Relaxed structures: RuCu3Al6

In RuCu3Al6, one Al atom in 24 (site 3 of 6) was replaced by Si, Fe or Sn. All runs used one cell of 40 atoms, in which the atoms and the lattice relaxed.

Si substituting for Al (site 3 of 6) in RuCu3Al6 (P3m1), 1 in 24, relaxed in r2SCAN:
{"group": "P3m1", "cell": {"a": 8.239, "c": 10.043}, "sites": [["Al", "1a", 0, 0, 0.1738], ["Al", "1b", "1/3", "2/3", 0.3224], ["Al", "1b", "1/3", "2/3", 0.8191], ["Al", "1c", "2/3", "1/3", 0.5285], ["Al", "1c", "2/3", "1/3", 0.9965], ["Al", "3d", 0.0005, 0.5002, 0.6752], ["Al", "3d", 0.1669, 0.3338, 0.9979], ["Al", "3d", 0.1676, 0.3352, 0.5201], ["Al", "3d", 0.3318, 0.1659, 0.8183], ["Al", "3d", 0.3336, 0.1668, 0.3223], ["Al", "3d", 0.5004, 0.0008, 0.1755], ["Cu", "1a", 0, 0, 0.4168], ["Cu", "1a", 0, 0, 0.9221], ["Cu", "1b", "1/3", "2/3", 0.0753], ["Cu", "3d", 0.3328, 0.1664, 0.0736], ["Cu", "3d", 0.5, 0, 0.9276], ["Cu", "3d", 0.5012, 0.0023, 0.4185], ["Ru", "1b", "1/3", "2/3", 0.5706], ["Ru", "3d", 0.326, 0.163, 0.572], ["Si", "1a", 0, 0, 0.6717]]}

Si substituting for Al (site 3 of 6) in RuCu3Al6 (P3m1), 1 in 24, relaxed in PBEsol:
{"group": "P3m1", "cell": {"a": 8.224, "c": 10.03}, "sites": [["Al", "1a", 0, 0, 0.1744], ["Al", "1b", "1/3", "2/3", 0.3221], ["Al", "1b", "1/3", "2/3", 0.819], ["Al", "1c", "2/3", "1/3", 0.5281], ["Al", "1c", "2/3", "1/3", 0.9961], ["Al", "3d", 0.0006, 0.5003, 0.6758], ["Al", "3d", 0.1668, 0.3337, 0.9976], ["Al", "3d", 0.1677, 0.3353, 0.5186], ["Al", "3d", 0.3316, 0.1658, 0.8181], ["Al", "3d", 0.3337, 0.1669, 0.3221], ["Al", "3d", 0.5004, 0.0008, 0.1762], ["Cu", "1a", 0, 0, 0.4176], ["Cu", "1a", 0, 0, 0.9224], ["Cu", "1b", "1/3", "2/3", 0.0747], ["Cu", "3d", 0, 0.5, 0.9282], ["Cu", "3d", 0.3328, 0.1664, 0.0731], ["Cu", "3d", 0.5013, 0.0025, 0.4195], ["Ru", "1b", "1/3", "2/3", 0.5705], ["Ru", "3d", 0.3259, 0.1629, 0.5719], ["Si", "1a", 0, 0, 0.6716]]}

Fe substituting for Al (site 3 of 6) in RuCu3Al6 (P3m1), 1 in 24, spin-polarized, relaxed in r2SCAN:
{"group": "P3m1", "cell": {"a": 8.247, "c": 10.075}, "sites": [["Al", "1a", 0, 0, 0.1753], ["Al", "1b", "1/3", "2/3", 0.3228], ["Al", "1b", "1/3", "2/3", 0.8176], ["Al", "1c", "2/3", "1/3", 0.5221], ["Al", "1c", "2/3", "1/3", 0.9936], ["Al", "3d", 0.1667, 0.3334, 0.996], ["Al", "3d", 0.1671, 0.3341, 0.5239], ["Al", "3d", 0.3293, 0.1647, 0.8178], ["Al", "3d", 0.334, 0.167, 0.3225], ["Al", "3d", 0.5002, 0.0004, 0.1758], ["Al", "3d", 0.5005, 0.001, 0.6749], ["Cu", "1a", 0, 0, 0.4177], ["Cu", "1a", 0, 0, 0.9268], ["Cu", "1b", "1/3", "2/3", 0.0743], ["Cu", "3d", 0, 0.5, 0.9286], ["Cu", "3d", 0.3338, 0.1669, 0.0738], ["Cu", "3d", 0.5005, 0.0009, 0.4179], ["Fe", "1a", 0, 0, 0.6731], ["Ru", "1b", "1/3", "2/3", 0.5705], ["Ru", "3d", 0.3304, 0.1652, 0.5708]]}

Fe substituting for Al (site 3 of 6) in RuCu3Al6 (P3m1), 1 in 24, spin-polarized, relaxed in PBEsol:
{"group": "P3m1", "cell": {"a": 8.228, "c": 10.046}, "sites": [["Al", "1a", 0, 0, 0.1758], ["Al", "1b", "1/3", "2/3", 0.3225], ["Al", "1b", "1/3", "2/3", 0.8176], ["Al", "1c", "2/3", "1/3", 0.5211], ["Al", "1c", "2/3", "1/3", 0.9908], ["Al", "3d", 0.1668, 0.3337, 0.5241], ["Al", "3d", 0.167, 0.334, 0.9969], ["Al", "3d", 0.3235, 0.1618, 0.8166], ["Al", "3d", 0.3341, 0.167, 0.322], ["Al", "3d", 0.5004, 0.0009, 0.1762], ["Al", "3d", 0.501, 0.0021, 0.6759], ["Cu", "1a", 0, 0, 0.4195], ["Cu", "1a", 0, 0, 0.927], ["Cu", "1b", "1/3", "2/3", 0.0742], ["Cu", "3d", 0.0001, 0.5001, 0.9287], ["Cu", "3d", 0.3343, 0.1671, 0.0726], ["Cu", "3d", 0.5005, 0.0011, 0.4189], ["Fe", "1a", 0, 0, 0.6742], ["Ru", "1b", "1/3", "2/3", 0.5704], ["Ru", "3d", 0.3299, 0.1649, 0.5703]]}

Sn substituting for Al (site 3 of 6) in RuCu3Al6 (P3m1), 1 in 24, relaxed in r2SCAN:
{"group": "P3m1", "cell": {"a": 8.279, "c": 10.109}, "sites": [["Al", "1a", 0, 0, 0.1784], ["Al", "1b", "1/3", "2/3", 0.3215], ["Al", "1b", "1/3", "2/3", 0.8177], ["Al", "1c", "2/3", "1/3", 0.0048], ["Al", "1c", "2/3", "1/3", 0.5258], ["Al", "3d", 0.0006, 0.5003, 0.175], ["Al", "3d", 0.0033, 0.5017, 0.6718], ["Al", "3d", 0.1676, 0.3351, 0.9973], ["Al", "3d", 0.1677, 0.3354, 0.5146], ["Al", "3d", 0.3348, 0.1674, 0.3216], ["Al", "3d", 0.353, 0.1765, 0.8198], ["Cu", "1a", 0, 0, 0.4155], ["Cu", "1a", 0, 0, 0.9407], ["Cu", "1b", "1/3", "2/3", 0.0748], ["Cu", "3d", 0.0004, 0.5002, 0.9275], ["Cu", "3d", 0.3316, 0.1658, 0.0741], ["Cu", "3d", 0.5007, 0.0015, 0.4165], ["Ru", "1b", "1/3", "2/3", 0.569], ["Ru", "3d", 0.3339, 0.167, 0.5692], ["Sn", "1a", 0, 0, 0.6894]]}

Sn substituting for Al (site 3 of 6) in RuCu3Al6 (P3m1), 1 in 24, relaxed in PBEsol:
{"group": "P3m1", "cell": {"a": 8.263, "c": 10.095}, "sites": [["Al", "1a", 0, 0, 0.1794], ["Al", "1b", "1/3", "2/3", 0.3212], ["Al", "1b", "1/3", "2/3", 0.8174], ["Al", "1c", "2/3", "1/3", 0.0061], ["Al", "1c", "2/3", "1/3", 0.5251], ["Al", "3d", 0.001, 0.5005, 0.1757], ["Al", "3d", 0.0037, 0.5018, 0.6722], ["Al", "3d", 0.1675, 0.335, 0.9965], ["Al", "3d", 0.1676, 0.3351, 0.5134], ["Al", "3d", 0.3351, 0.1676, 0.3213], ["Al", "3d", 0.354, 0.177, 0.8194], ["Cu", "1a", 0, 0, 0.4167], ["Cu", "1a", 0, 0, 0.9415], ["Cu", "1b", "1/3", "2/3", 0.0741], ["Cu", "3d", 0.0003, 0.5001, 0.9281], ["Cu", "3d", 0.3313, 0.1656, 0.0735], ["Cu", "3d", 0.5008, 0.0017, 0.4174], ["Ru", "1b", "1/3", "2/3", 0.5687], ["Ru", "3d", 0.3337, 0.1668, 0.5691], ["Sn", "1a", 0, 0, 0.6902]]}
